Relaxed structures: SrCoCu2O4

In SrCoCu2O4, every Sr atom was replaced by Ca, Ba or Pb. Each began in the structure of SrCoCu2O4, and the atoms and the lattice relaxed within its symmetry.

SrCoCu2O4 (P4/mmm), spin-polarized, relaxed in r2SCAN (doubtful):
{"group": "P4/mmm", "cell": {"a": 5.506, "c": 3.511}, "sites": [["Co", "1d", 0.5, 0.5, 0.5], ["Cu", "2e", 0, 0.5, 0.5], ["O", "4k", 0.2575, 0.2575, 0.5], ["Sr", "1a", 0, 0, 0]]}

CaCoCu2O4 (P4/mmm), spin-polarized, relaxed in r2SCAN (doubtful):
{"group": "P4/mmm", "cell": {"a": 5.452, "c": 3.256}, "sites": [["Ca", "1a", 0, 0, 0], ["Co", "1d", 0.5, 0.5, 0.5], ["Cu", "2e", 0, 0.5, 0.5], ["O", "4k", 0.2502, 0.2502, 0.5]]}

CaCoCu2O4 (P4/mmm), spin-polarized, relaxed in HSE06 (doubtful):
{"group": "P4/mmm", "cell": {"a": 5.485, "c": 3.312}, "sites": [["Ca", "1a", 0, 0, 0], ["Co", "1d", 0.5, 0.5, 0.5], ["Cu", "2e", 0, 0.5, 0.5], ["O", "4k", 0.2452, 0.2452, 0.5]]}

BaCoCu2O4 (P4/mmm), spin-polarized, relaxed in r2SCAN:
{"group": "P4/mmm", "cell": {"a": 5.553, "c": 3.827}, "sites": [["Ba", "1a", 0, 0, 0], ["Co", "1d", 0.5, 0.5, 0.5], ["Cu", "2e", 0, 0.5, 0.5], ["O", "4k", 0.2661, 0.2661, 0.5]]}

BaCoCu2O4 (P4/mmm), spin-polarized, relaxed in HSE06 (doubtful):
{"group": "P4/mmm", "cell": {"a": 5.598, "c": 3.821}, "sites": [["Ba", "1a", 0, 0, 0], ["Co", "1d", 0.5, 0.5, 0.5], ["Cu", "2e", 0, 0.5, 0.5], ["O", "4k", 0.2687, 0.2687, 0.5]]}

PbCoCu2O4 (P4/mmm), spin-polarized, unstable to distortion according to a learned potential, relaxed in r2SCAN:
{"group": "P4/mmm", "cell": {"a": 5.53, "c": 3.518}, "sites": [["Co", "1d", 0.5, 0.5, 0.5], ["Cu", "2e", 0, 0.5, 0.5], ["O", "4k", 0.2634, 0.2634, 0.5], ["Pb", "1a", 0, 0, 0]]}

PbCoCu2O4 (P4/mmm), spin-polarized, unstable to distortion according to a learned potential, relaxed in HSE06:
{"group": "P4/mmm", "cell": {"a": 5.557, "c": 3.553}, "sites": [["Co", "1d", 0.5, 0.5, 0.5], ["Cu", "2e", 0, 0.5, 0.5], ["O", "4k", 0.2646, 0.2646, 0.5], ["Pb", "1a", 0, 0, 0]]}

BaCoCu2O4 (P4/mmm), held on the lattice of SrCoCu2O4, spin-polarized, relaxed in PBEsol:
{"group": "P4/mmm", "cell": {"a": 5.454, "c": 3.482}, "sites": [["Ba", "1a", 0, 0, 0], ["Co", "1d", 0.5, 0.5, 0.5], ["Cu", "2e", 0, 0.5, 0.5], ["O", "4k", 0.265, 0.265, 0.5]]}

BaCoCu2O4 (P4/mmm), held on the lattice of SrCoCu2O4, spin-polarized, relaxed in r2SCAN:
{"group": "P4/mmm", "cell": {"a": 5.501, "c": 3.488}, "sites": [["Ba", "1a", 0, 0, 0], ["Co", "1d", 0.5, 0.5, 0.5], ["Cu", "2e", 0, 0.5, 0.5], ["O", "4k", 0.2667, 0.2667, 0.5]]}
